Relaxed structures: SnSiO4

In SnSiO4, every Sn atom was replaced by Ti, Ge or Pb. Each began in the structure of SnSiO4, and the atoms and the lattice relaxed within its symmetry.

SnSiO4 (Cmmm), relaxed in rMS-RPBEl (VASP):
{"group": "Cmmm", "cell": {"a": 6.325, "b": 6.488, "c": 2.964}, "sites": [["O", "4h", 0.2194, 0, 0.5], ["O", "4i", 0, 0.323, 0], ["Si", "2c", 0, 0.5, 0.5], ["Sn", "2a", 0, 0, 0]]}

TiSiO4 (Cmmm), relaxed in rMS-RPBEl (VASP):
{"group": "Cmmm", "cell": {"a": 6.287, "b": 6.358, "c": 2.807}, "sites": [["O", "4h", 0.2101, 0, 0.5], ["O", "4i", 0, 0.3178, 0], ["Si", "2c", 0, 0.5, 0.5], ["Ti", "2a", 0, 0, 0]]}

GeSiO4 (Cmmm), relaxed in rMS-RPBEl (VASP):
{"group": "Cmmm", "cell": {"a": 6.103, "b": 6.176, "c": 2.78}, "sites": [["Ge", "2a", 0, 0, 0], ["O", "4h", 0.202, 0, 0.5], ["O", "4i", 0, 0.3149, 0], ["Si", "2c", 0, 0.5, 0.5]]}

PbSiO4 (Cmmm), unstable to distortion according to a learned potential, relaxed in r2SCAN (our DFT code):
{"group": "Cmmm", "cell": {"a": 6.433, "b": 6.609, "c": 3.023}, "sites": [["O", "4h", 0.2301, 0, 0.5], ["O", "4i", 0, 0.3288, 0], ["Pb", "2a", 0, 0, 0], ["Si", "2c", 0, 0.5, 0.5]]}

PbSiO4 (Cmmm), unstable to distortion according to a learned potential, relaxed in PBEsol (our DFT code):
{"group": "Cmmm", "cell": {"a": 6.458, "b": 6.622, "c": 3.03}, "sites": [["O", "4h", 0.2299, 0, 0.5], ["O", "4i", 0, 0.3295, 0], ["Pb", "2a", 0, 0, 0], ["Si", "2c", 0, 0.5, 0.5]]}

PbSiO4 (Cmmm), unstable to distortion according to a learned potential, relaxed in rMS-RPBEl (VASP):
{"group": "Cmmm", "cell": {"a": 6.525, "b": 6.703, "c": 3.045}, "sites": [["O", "4h", 0.2303, 0, 0.5], ["O", "4i", 0, 0.3303, 0], ["Pb", "2a", 0, 0, 0], ["Si", "2c", 0, 0.5, 0.5]]}

PbSiO4 (Cmmm), held on the lattice of SnSiO4, relaxed in r2SCAN (our DFT code):
{"group": "Cmmm", "cell": {"a": 6.251, "b": 6.421, "c": 2.945}, "sites": [["O", "4h", 0.2305, 0, 0.5], ["O", "4i", 0, 0.327, 0], ["Pb", "2a", 0, 0, 0], ["Si", "2c", 0, 0.5, 0.5]]}

PbSiO4 (Cmmm), held on the lattice of SnSiO4, relaxed in PBEsol (our DFT code):
{"group": "Cmmm", "cell": {"a": 6.271, "b": 6.432, "c": 2.953}, "sites": [["O", "4h", 0.2303, 0, 0.5], ["O", "4i", 0, 0.3276, 0], ["Pb", "2a", 0, 0, 0], ["Si", "2c", 0, 0.5, 0.5]]}

PbSiO4 (Cmmm), held on the lattice of SnSiO4, relaxed in rMS-RPBEl (VASP):
{"group": "Cmmm", "cell": {"a": 6.325, "b": 6.489, "c": 2.964}, "sites": [["O", "4h", 0.2306, 0, 0.5], ["O", "4i", 0, 0.328, 0], ["Pb", "2a", 0, 0, 0], ["Si", "2c", 0, 0.5, 0.5]]}
